Relaxed structures: Hf4SSe6Te

Sheets with different numbers of (100) layers were taken from layered Hf4SSe6Te, stacked as in the bulk. Indices refer to the conventional cell of the ordered crystal (Cm). Each sheet stands free in vacuum, and its atoms and in-plane lattice relaxed.

Hf4SSe6Te (Cm), relaxed in rVV10 (our DFT code):
{"group": "Cm", "cell": {"a": 14.221, "b": 3.808, "c": 13.177, "beta": 117.82}, "sites": [["Hf", "2a", 0.0038, 0.5, 0.2492], ["Hf", "2a", 0.004, 0.5, 0.7511], ["Hf", "2a", 0.0091, 0, 0.51], ["Hf", "2a", 0.499, 0.5, 0.9973], ["S", "2a", 0.1159, 0.5, 0.6435], ["Se", "2a", 0.1257, 0.5, 0.143], ["Se", "2a", 0.1275, 0, 0.3993], ["Se", "2a", 0.1294, 0, 0.8983], ["Se", "2a", 0.3737, 0, 0.8506], ["Se", "2a", 0.3764, 0.5, 0.1032], ["Se", "2a", 0.3769, 0.5, 0.6076], ["Te", "2a", 0.3586, 0, 0.3468]]}

Hf4SSe6Te (Cm), relaxed in r2SCAN+D3(BJ)-ATM (our DFT code):
{"group": "Cm", "cell": {"a": 14.299, "b": 3.77, "c": 13.047, "beta": 117.18}, "sites": [["Hf", "2a", 0.0011, 0, 0.9986], ["Hf", "2a", 0.0036, 0.5, 0.2492], ["Hf", "2a", 0.0039, 0.5, 0.7511], ["Hf", "2a", 0.0065, 0, 0.5084], ["S", "2a", 0.1115, 0.5, 0.6402], ["Se", "2a", 0.1228, 0, 0.397], ["Se", "2a", 0.1234, 0.5, 0.1424], ["Se", "2a", 0.126, 0, 0.8956], ["Se", "2a", 0.3793, 0, 0.8546], ["Se", "2a", 0.3803, 0.5, 0.6102], ["Se", "2a", 0.3809, 0.5, 0.1051], ["Te", "2a", 0.3606, 0, 0.3476]]}

A sheet of Hf4SSe6Te (Cm), 1 layer, relaxed in HSE06+D3 (VASP):
12
Lattice="3.7615 0 0 0 12.9791 0 0 0 16.4062" pbc="T T F"
Te 1.881 5.377 6.422
Se 0 8.73 6.729
Se 0 2.109 6.804
Se 1.881 11.918 6.819
Hf 1.881 3.214 8.33
Hf 0 6.546 8.265
Hf 1.881 9.723 8.322
Hf 0 12.959 8.393
S 1.881 7.546 9.617
Se 0 4.387 9.815
Se 1.881 1.089 9.926
Se 0 10.765 9.908

A sheet of Hf4SSe6Te (Cm), 1 layer, relaxed in rVV10 (our DFT code):
12
Lattice="3.8107 0 0 0 13.1726 0 0 0 16.4062" pbc="T T F"
Te 1.905 5.456 6.391
Se 0 8.86 6.697
Se 0 2.14 6.775
Se 1.905 12.095 6.79
Hf 1.905 3.261 8.332
Hf 0 6.646 8.273
Hf 1.905 9.867 8.323
Hf 0 13.151 8.396
S 1.905 7.659 9.634
Se 0 4.454 9.844
Se 0 10.927 9.939
Se 1.905 1.106 9.957

A sheet of Hf4SSe6Te (Cm), 1 layer, relaxed in r2SCAN+D3(BJ) (our DFT code):
12
Lattice="3.7736 0 0 0 13.0481 0 0 0 16.4062" pbc="T T F"
Te 1.887 5.406 6.417
Se 0 8.779 6.729
Se 0 2.116 6.803
Se 1.887 11.98 6.821
Hf 1.887 3.229 8.327
Hf 0 6.583 8.265
Hf 1.887 9.775 8.325
Hf 0 13.026 8.396
S 1.887 7.586 9.618
Se 0 4.411 9.811
Se 1.887 1.098 9.927
Se 0 10.824 9.911

A sheet of Hf4SSe6Te (Cm), 1 layer, relaxed in r2SCAN+D3(BJ)-ATM (our DFT code):
12
Lattice="3.7751 0 0 0 13.0526 0 0 0 16.4062" pbc="T T F"
Te 1.888 5.408 6.419
Se 0 8.781 6.729
Se 0 2.116 6.804
Se 1.888 11.984 6.822
Hf 1.888 3.231 8.327
Hf 0 6.586 8.265
Hf 1.888 9.778 8.325
Hf 0 13.031 8.396
S 1.888 7.589 9.617
Se 0 4.412 9.81
Se 1.888 1.097 9.926
Se 0 10.828 9.91

A sheet of Hf4SSe6Te (Cm), 2 layers, relaxed in HSE06+D3 (VASP):
24
Lattice="3.758 0 0 0 12.9707 0 0 0 22.6942" pbc="T T F"
Te 1.879 5.367 6.342
Se 0 2.085 6.679
Se 0 8.687 6.657
Se 1.879 11.854 6.696
Hf 1.879 3.181 8.212
Hf 0 6.514 8.202
Hf 1.879 9.685 8.248
Hf 0 12.917 8.252
S 1.879 7.516 9.556
Se 0 4.335 9.716
Se 1.879 1.046 9.785
Se 0 10.752 9.812
Te 0 2.151 12.86
Se 1.879 5.466 13.113
Se 0 8.666 13.166
Se 1.879 11.864 13.184
Hf 1.879 3.309 14.697
Hf 0 6.482 14.689
Hf 1.879 9.715 14.737
Hf 0 12.945 14.732
S 0 4.331 16.032
Se 1.879 1.137 16.229
Se 1.879 7.534 16.267
Se 0 10.8 16.29

A sheet of Hf4SSe6Te (Cm), 2 layers, relaxed in rVV10 (our DFT code):
24
Lattice="3.8091 0 0 0 13.1744 0 0 0 22.6942" pbc="T T F"
Te 1.905 5.484 6.408
Se 0 2.134 6.71
Se 0 8.832 6.737
Se 1.905 12.029 6.736
Hf 1.905 3.247 8.277
Hf 0 6.635 8.324
Hf 0 13.13 8.305
Hf 1.905 9.849 8.359
S 1.905 7.651 9.696
Se 0 4.404 9.828
Se 1.905 1.068 9.867
Se 0 10.953 9.938
Te 0 2.179 12.788
Se 1.905 5.522 12.991
Se 0 8.781 13.013
Se 1.905 12.053 13.063
Hf 0 6.571 14.587
Hf 1.905 9.851 14.617
Hf 1.905 3.352 14.66
Hf 0 13.129 14.666
S 0 4.409 15.986
Se 1.905 1.134 16.197
Se 1.905 7.648 16.188
Se 0 10.935 16.216

A sheet of Hf4SSe6Te (Cm), 2 layers, relaxed in r2SCAN+D3(BJ) (our DFT code):
24
Lattice="3.7699 0 0 0 13.04 0 0 0 22.6942" pbc="T T F"
Te 1.885 5.422 6.417
Se 0 2.109 6.735
Se 0 8.747 6.743
Se 1.885 11.917 6.76
Hf 1.885 3.214 8.269
Hf 0 6.568 8.291
Hf 1.885 9.752 8.336
Hf 0 12.999 8.306
S 1.885 7.573 9.65
Se 1.885 1.063 9.836
Se 0 4.366 9.782
Se 0 10.836 9.892
Te 0 2.153 12.813
Se 1.885 5.471 13.038
Se 0 8.691 13.074
Se 1.885 11.918 13.107
Hf 0 6.503 14.609
Hf 1.885 9.75 14.645
Hf 1.885 3.316 14.65
Hf 0 12.996 14.667
S 0 4.353 15.976
Se 1.885 1.122 16.168
Se 1.885 7.565 16.184
Se 0 10.831 16.207

A sheet of Hf4SSe6Te (Cm), 2 layers, relaxed in r2SCAN+D3(BJ)-ATM (our DFT code):
24
Lattice="3.7728 0 0 0 13.0509 0 0 0 22.6942" pbc="T T F"
Te 1.886 5.41 6.393
Se 0 2.096 6.718
Se 0 8.743 6.719
Se 1.886 11.918 6.743
Hf 1.886 3.203 8.25
Hf 0 6.56 8.264
Hf 1.886 9.747 8.312
Hf 0 12.997 8.291
S 1.886 7.565 9.622
Se 1.886 1.052 9.82
Se 0 4.359 9.759
Se 0 10.829 9.869
Te 0 2.166 12.829
Se 1.886 5.491 13.061
Se 0 8.712 13.101
Se 1.886 11.939 13.13
Hf 0 6.521 14.633
Hf 1.886 3.331 14.667
Hf 1.886 9.772 14.672
Hf 0 13.021 14.687
S 0 4.367 15.993
Se 1.886 1.138 16.186
Se 1.886 7.583 16.207
Se 0 10.856 16.231
